Relaxed structures: Cu2HgGeSe3Te

In Cu2HgGeSe3Te, a fraction x of the Hg atoms was replaced by Zn. Every composition used one cell of 16 atoms with 2 of these sites, and the atoms and the lattice relaxed.

Cu2HgGeSe3Te (Amm2), relaxed in PBEsol (GPAW):
{"group": "Amm2", "cell": {"a": 8.304, "b": 8.288, "c": 11.234}, "sites": [["Cu", "8f", 0.2484, 0.2361, 0.4915], ["Ge", "2a", 0, 0, 0.2363], ["Ge", "2b", 0.5, 0, 0.7291], ["Hg", "2a", 0, 0, 0.7309], ["Hg", "2b", 0.5, 0, 0.2329], ["Se", "4c", 0.2323, 0, 0.3712], ["Se", "4d", 0, 0.2312, 0.0993], ["Se", "4e", 0.5, 0.23, 0.5969], ["Te", "4c", 0.2642, 0, 0.8789]]}

Cu4ZnHgGe2Se6Te2 (Amm2), relaxed in PBEsol (GPAW):
{"group": "Amm2", "cell": {"a": 8.189, "b": 8.136, "c": 11.274}, "sites": [["Cu", "8f", 0.2541, 0.232, 0.4918], ["Ge", "2a", 0, 0, 0.2334], ["Ge", "2b", 0.5, 0, 0.7324], ["Hg", "2a", 0, 0, 0.7302], ["Se", "4c", 0.2468, 0, 0.3628], ["Se", "4d", 0, 0.2333, 0.0956], ["Se", "4e", 0.5, 0.2429, 0.6068], ["Te", "4c", 0.2626, 0, 0.88], ["Zn", "2b", 0.5, 0, 0.2342]]}

Cu2ZnGeSe3Te (Amm2), relaxed in PBEsol (GPAW):
{"group": "Amm2", "cell": {"a": 8.07, "b": 7.997, "c": 11.283}, "sites": [["Cu", "8f", 0.2501, 0.2359, 0.4922], ["Ge", "2a", 0, 0, 0.2365], ["Ge", "2b", 0.5, 0, 0.7314], ["Se", "4c", 0.2477, 0, 0.364], ["Se", "4d", 0, 0.2462, 0.1048], ["Se", "4e", 0.5, 0.2452, 0.6048], ["Te", "4c", 0.2483, 0, 0.8714], ["Zn", "2a", 0, 0, 0.7271], ["Zn", "2b", 0.5, 0, 0.2342]]}
